Monoclinic B4Al4NP7 from first principles

B4Al4NP7 was built from Ga4Al4NP7 (Cm; itself made from GaP by substitution) by replacing Ga by B.

Method
VASP relaxed the cell in PBE, with PBE PAW potentials (B, N, Al, P), a 520 eV cutoff, Gaussian smearing of 0.02 eV. A copy was also relaxed with the machine-learned potential SevenNet-0.

Computing times, on virtual CPUs of a shared server
Method | k-points | Work | Runs | Total CPU time
PBE (VASP) | 7×4×7 | 4 cells of 16 atoms, relaxed | 27 | 5.5 h
SevenNet-0 | n/a | 4 cells of 16 atoms, relaxed, some with phonons and elastic constants | 312 | 5.8 min
This crystal was computed as one of a series. A total includes any relaxation, mostly from another method's geometry, and further runs for band edges, spin states, other properties or references, whose cells and meshes can differ.

A machine-learned potential finds that this structure, once disturbed, distorts and gains at least 86 meV per atom. The formation energy's elemental references include orthorhombic P.

Structure
The crystal is monoclinic (Cm). Its primitive cell in fractional coordinates:
a, b, c = 3.468, 5.986, 11.672 Å; α, β, γ = 94.17°, 98.54°, 90°
N 0.8416 0.2567 0.6832
Al 0.5041 0.4952 0.0081
Al 0.1384 0.3446 0.2768
Al 0.624 0.9042 0.2479
Al 0.8664 0.5755 0.7328
P 0.6043 0.5314 0.2086
P 0.0713 0.0333 0.1427
P 0.7284 0.9303 0.4568
P 0.3359 0.8072 0.6719
P 0.965 0.6795 0.93
P 0.2413 0.4077 0.4826
P 0.4537 0.1393 0.9073
B 0.9833 0.0026 0.9665
B 0.7736 0.2533 0.5471
B 0.3671 0.1263 0.7342
B 0.2517 0.7629 0.5034

Properties
Method | Formation energy (eV/atom) | Volume per atom (Å³)
PBE | −0.190 | 14.94
SevenNet-0 | −0.199 | 14.64

It has no band gap in PBE.

Stability
At 0 K, SevenNet-0 finds it unstable, with imaginary vibration at the zone centre (down to 481i cm⁻¹).